Relaxed structures: InGaAlSb3

In InGaAlSb3, every In atom was replaced by B, La or Tl. Each began in the structure of InGaAlSb3, and the atoms and the lattice relaxed within its symmetry.

LaGaAlSb3 (P3m1), held on the lattice of InGaAlSb3, relaxed in PBEsol (VASP):
{"group": "P3m1", "cell": {"a": 4.431, "c": 10.876}, "sites": [["Al", "1b", "1/3", "2/3", 0.3075], ["Ga", "1a", 0, 0, 0.0157], ["La", "1c", "2/3", "1/3", 0.6776], ["Sb", "1a", 0, 0, 0.2512], ["Sb", "1b", "1/3", "2/3", 0.5425], ["Sb", "1c", "2/3", "1/3", 0.9554]]}
